Relaxed structures: Sn7Si

Biaxial strain was applied to Sn7Si in the (10-10) plane. Positive strain is tensile. The atoms and the rest of the lattice relaxed, so that the only stress is the imposed one.

Sn7Si (P3m1), relaxed in r2SCAN (our DFT code):
{"group": "P3m1", "cell": {"a": 4.54, "c": 14.895}, "sites": [["Si", "1a", 0, 0, 0.5933], ["Sn", "1a", 0, 0, 0.0931], ["Sn", "1a", 0, 0, 0.4185], ["Sn", "1a", 0, 0, 0.9033], ["Sn", "1b", "1/3", "2/3", 0.1604], ["Sn", "1b", "1/3", "2/3", 0.3512], ["Sn", "1c", "2/3", "1/3", 0.644], ["Sn", "1c", "2/3", "1/3", 0.8361]]}

Sn7Si (P3m1), relaxed in PBEsol (VASP):
{"group": "P3m1", "cell": {"a": 4.528, "c": 14.847}, "sites": [["Si", "1a", 0, 0, 0.5939], ["Sn", "1a", 0, 0, 0.0929], ["Sn", "1a", 0, 0, 0.4186], ["Sn", "1a", 0, 0, 0.9031], ["Sn", "1b", "1/3", "2/3", 0.1605], ["Sn", "1b", "1/3", "2/3", 0.3513], ["Sn", "1c", "2/3", "1/3", 0.6438], ["Sn", "1c", "2/3", "1/3", 0.836]]}

Sn7Si (P3m1), relaxed in r2SCAN+D3(BJ)-ATM (our DFT code):
{"group": "P3m1", "cell": {"a": 4.523, "c": 14.84}, "sites": [["Si", "1a", 0, 0, 0.5934], ["Sn", "1a", 0, 0, 0.0931], ["Sn", "1a", 0, 0, 0.4185], ["Sn", "1a", 0, 0, 0.9034], ["Sn", "1b", "1/3", "2/3", 0.1604], ["Sn", "1b", "1/3", "2/3", 0.3511], ["Sn", "1c", "2/3", "1/3", 0.6441], ["Sn", "1c", "2/3", "1/3", 0.8361]]}

Sn7Si (P3m1), -0.75% biaxial strain in the (10-10) plane, relaxed in r2SCAN (our DFT code):
{"group": "Cm", "cell": {"a": 7.898, "b": 4.506, "c": 14.784, "beta": 90.01}, "sites": [["Si", "2a", 0.0003, 0, 0.5937], ["Sn", "2a", 0.0002, 0, 0.9031], ["Sn", "2a", 0.1678, 0.5, 0.6437], ["Sn", "2a", 0.1683, 0.5, 0.8362], ["Sn", "2a", 0.3317, 0, 0.3514], ["Sn", "2a", 0.3319, 0, 0.1602], ["Sn", "2a", 0.4999, 0.5, 0.4184], ["Sn", "2a", 0.5, 0.5, 0.0933]]}

Sn7Si (P3m1), -0.75% biaxial strain in the (10-10) plane, relaxed in PBE (our DFT code):
{"group": "Cm", "cell": {"a": 8.0, "b": 4.562, "c": 14.964, "beta": 90.01}, "sites": [["Si", "2a", 0.0003, 0, 0.5937], ["Sn", "2a", 0, 0, 0.9028], ["Sn", "2a", 0.0003, 0, 0.0931], ["Sn", "2a", 0.1679, 0.5, 0.6433], ["Sn", "2a", 0.1683, 0.5, 0.8361], ["Sn", "2a", 0.3315, 0, 0.3518], ["Sn", "2a", 0.3318, 0, 0.1604], ["Sn", "2a", 0.5, 0.5, 0.4188]]}

Sn7Si (P3m1), -0.75% biaxial strain in the (10-10) plane, relaxed in PBEsol (VASP):
{"group": "Cm", "cell": {"a": 7.886, "b": 4.494, "c": 14.736, "beta": 90.01}, "sites": [["Si", "2a", 0.0003, 0, 0.5943], ["Sn", "2a", 0.0001, 0, 0.9028], ["Sn", "2a", 0.0002, 0, 0.0931], ["Sn", "2a", 0.1681, 0.5, 0.6435], ["Sn", "2a", 0.1684, 0.5, 0.8362], ["Sn", "2a", 0.3314, 0, 0.3515], ["Sn", "2a", 0.3317, 0, 0.1602], ["Sn", "2a", 0.4998, 0.5, 0.4184]]}

Sn7Si (P3m1), -0.75% biaxial strain in the (10-10) plane, relaxed in r2SCAN+D3(BJ)-ATM (our DFT code):
{"group": "Cm", "cell": {"a": 7.869, "b": 4.489, "c": 14.73, "beta": 90.01}, "sites": [["Si", "2a", 0.0003, 0, 0.5938], ["Sn", "2a", 0.0002, 0, 0.9031], ["Sn", "2a", 0.1679, 0.5, 0.6438], ["Sn", "2a", 0.1683, 0.5, 0.8362], ["Sn", "2a", 0.3317, 0, 0.3513], ["Sn", "2a", 0.3319, 0, 0.1602], ["Sn", "2a", 0.4998, 0.5, 0.4183], ["Sn", "2a", 0.5, 0.5, 0.0932]]}

Sn7Si (P3m1), +0.75% biaxial strain in the (10-10) plane, relaxed in r2SCAN (our DFT code):
{"group": "Cm", "cell": {"a": 7.831, "b": 4.574, "c": 15.007, "beta": 90.01}, "sites": [["Si", "2a", 0.0002, 0, 0.593], ["Sn", "2a", 0.0001, 0, 0.9036], ["Sn", "2a", 0.1652, 0.5, 0.351], ["Sn", "2a", 0.1653, 0.5, 0.1606], ["Sn", "2a", 0.3345, 0, 0.6442], ["Sn", "2a", 0.3349, 0, 0.836], ["Sn", "2a", 0.4999, 0.5, 0.4187], ["Sn", "2a", 0.5, 0.5, 0.0929]]}

Sn7Si (P3m1), +0.75% biaxial strain in the (10-10) plane, relaxed in PBE (our DFT code):
{"group": "Cm", "cell": {"a": 7.923, "b": 4.631, "c": 15.19, "beta": 90.01}, "sites": [["Si", "2a", 0.0003, 0, 0.593], ["Sn", "2a", 0.0001, 0, 0.4192], ["Sn", "2a", 0.0002, 0, 0.0928], ["Sn", "2a", 0.165, 0.5, 0.3514], ["Sn", "2a", 0.1651, 0.5, 0.1609], ["Sn", "2a", 0.3345, 0, 0.6437], ["Sn", "2a", 0.3349, 0, 0.8357], ["Sn", "2a", 0.5, 0.5, 0.9033]]}

Sn7Si (P3m1), +0.75% biaxial strain in the (10-10) plane, relaxed in PBEsol (VASP):
{"group": "Cm", "cell": {"a": 7.801, "b": 4.562, "c": 14.959, "beta": 90.01}, "sites": [["Si", "2a", 0.0003, 0, 0.5936], ["Sn", "2a", 0, 0, 0.4189], ["Sn", "2a", 0.0002, 0, 0.0926], ["Sn", "2a", 0.1649, 0.5, 0.351], ["Sn", "2a", 0.165, 0.5, 0.1607], ["Sn", "2a", 0.3347, 0, 0.644], ["Sn", "2a", 0.3349, 0, 0.8358], ["Sn", "2a", 0.4999, 0.5, 0.9034]]}

Sn7Si (P3m1), +0.75% biaxial strain in the (10-10) plane, relaxed in r2SCAN+D3(BJ)-ATM (our DFT code):
{"group": "Cm", "cell": {"a": 7.802, "b": 4.557, "c": 14.952, "beta": 90.01}, "sites": [["Si", "2a", 0.0003, 0, 0.5931], ["Sn", "2a", 0.0001, 0, 0.9036], ["Sn", "2a", 0.1651, 0.5, 0.3509], ["Sn", "2a", 0.1652, 0.5, 0.1606], ["Sn", "2a", 0.3345, 0, 0.6444], ["Sn", "2a", 0.3349, 0, 0.836], ["Sn", "2a", 0.4999, 0.5, 0.4186], ["Sn", "2a", 0.5, 0.5, 0.0929]]}

Sn7Si (P3m1), +1.5% biaxial strain in the (10-10) plane, relaxed in r2SCAN (our DFT code):
{"group": "Cm", "cell": {"a": 7.798, "b": 4.608, "c": 15.119, "beta": 90.02}, "sites": [["Si", "2a", 0.4995, 0.5, 0.4073], ["Sn", "2a", 0.1638, 0.5, 0.1642], ["Sn", "2a", 0.1644, 0.5, 0.3557], ["Sn", "2a", 0.3362, 0, 0.8391], ["Sn", "2a", 0.3363, 0, 0.6491], ["Sn", "2a", 0.4998, 0.5, 0.9073], ["Sn", "2a", 0.4999, 0.5, 0.581], ["Sn", "2a", 0.5, 0.5, 0.0963]]}

Sn7Si (P3m1), +1.5% biaxial strain in the (10-10) plane, relaxed in PBE (our DFT code):
{"group": "Cm", "cell": {"a": 7.888, "b": 4.665, "c": 15.303, "beta": 90.02}, "sites": [["Si", "2a", 0.4995, 0.5, 0.4073], ["Sn", "2a", 0.0002, 0, 0.0965], ["Sn", "2a", 0.1638, 0.5, 0.1645], ["Sn", "2a", 0.1644, 0.5, 0.3562], ["Sn", "2a", 0.3363, 0, 0.8389], ["Sn", "2a", 0.3364, 0, 0.6487], ["Sn", "2a", 0.4997, 0.5, 0.9074], ["Sn", "2a", 0.4998, 0.5, 0.5805]]}

Sn7Si (P3m1), +1.5% biaxial strain in the (10-10) plane, relaxed in PBEsol (VASP):
{"group": "Cm", "cell": {"a": 7.757, "b": 4.596, "c": 15.071, "beta": 90.0}, "sites": [["Si", "2a", 0.0003, 0, 0.4067], ["Sn", "2a", 0.0005, 0, 0.5808], ["Sn", "2a", 0.0008, 0, 0.9077], ["Sn", "2a", 0.1635, 0.5, 0.6492], ["Sn", "2a", 0.1637, 0.5, 0.839], ["Sn", "2a", 0.336, 0, 0.3558], ["Sn", "2a", 0.3361, 0, 0.1645], ["Sn", "2a", 0.4992, 0.5, 0.0963]]}

Sn7Si (P3m1), +1.5% biaxial strain in the (10-10) plane, relaxed in r2SCAN+D3(BJ)-ATM (our DFT code):
{"group": "Cm", "cell": {"a": 7.769, "b": 4.591, "c": 15.064, "beta": 90.02}, "sites": [["Si", "2a", 0.0005, 0, 0.5927], ["Sn", "2a", 0.0001, 0, 0.9039], ["Sn", "2a", 0.0001, 0, 0.0928], ["Sn", "2a", 0.1636, 0.5, 0.3507], ["Sn", "2a", 0.1638, 0.5, 0.1608], ["Sn", "2a", 0.3356, 0, 0.6446], ["Sn", "2a", 0.3363, 0, 0.8359], ["Sn", "2a", 0.5, 0.5, 0.4187]]}

Sn7Si (P3m1), +1.5% biaxial strain in the (10-10) plane, other dimensions held, relaxed in r2SCAN (our DFT code):
{"group": "Cm", "cell": {"a": 7.864, "b": 4.608, "c": 15.119, "beta": 90.0}, "sites": [["Si", "2a", 0.4997, 0.5, 0.4073], ["Sn", "2a", 0.1649, 0.5, 0.1639], ["Sn", "2a", 0.1653, 0.5, 0.3557], ["Sn", "2a", 0.3352, 0, 0.8393], ["Sn", "2a", 0.3352, 0, 0.6489], ["Sn", "2a", 0.4999, 0.5, 0.9071], ["Sn", "2a", 0.5, 0.5, 0.5813], ["Sn", "2a", 0.5, 0.5, 0.0964]]}

Sn7Si (P3m1), +1.5% biaxial strain in the (10-10) plane, other dimensions held, relaxed in PBE (our DFT code):
{"group": "Cm", "cell": {"a": 7.961, "b": 4.665, "c": 15.303, "beta": 90.0}, "sites": [["Si", "2a", 0.4996, 0.5, 0.4073], ["Sn", "2a", 0.0001, 0, 0.0967], ["Sn", "2a", 0.1649, 0.5, 0.1641], ["Sn", "2a", 0.1653, 0.5, 0.3562], ["Sn", "2a", 0.3352, 0, 0.8392], ["Sn", "2a", 0.3353, 0, 0.6485], ["Sn", "2a", 0.4998, 0.5, 0.9072], ["Sn", "2a", 0.4999, 0.5, 0.5808]]}

Sn7Si (P3m1), +1.5% biaxial strain in the (10-10) plane, other dimensions held, relaxed in PBEsol (VASP):
{"group": "Cm", "cell": {"a": 7.843, "b": 4.596, "c": 15.071, "beta": 90.0}, "sites": [["Si", "2a", 0.0002, 0, 0.5932], ["Sn", "2a", 0.0002, 0, 0.4188], ["Sn", "2a", 0.0004, 0, 0.0927], ["Sn", "2a", 0.1648, 0.5, 0.3511], ["Sn", "2a", 0.1649, 0.5, 0.1607], ["Sn", "2a", 0.3348, 0, 0.6441], ["Sn", "2a", 0.335, 0, 0.8359], ["Sn", "2a", 0.4997, 0.5, 0.9034]]}

Sn7Si (P3m1), +1.5% biaxial strain in the (10-10) plane, other dimensions held, relaxed in r2SCAN+D3(BJ)-ATM (our DFT code):
{"group": "Cm", "cell": {"a": 7.835, "b": 4.591, "c": 15.064, "beta": 90.0}, "sites": [["Si", "2a", 0.0003, 0, 0.5926], ["Sn", "2a", 0, 0, 0.093], ["Sn", "2a", 0.0001, 0, 0.9037], ["Sn", "2a", 0.1648, 0.5, 0.3508], ["Sn", "2a", 0.1649, 0.5, 0.1606], ["Sn", "2a", 0.3347, 0, 0.6446], ["Sn", "2a", 0.3352, 0, 0.8362], ["Sn", "2a", 0.4999, 0.5, 0.4185]]}
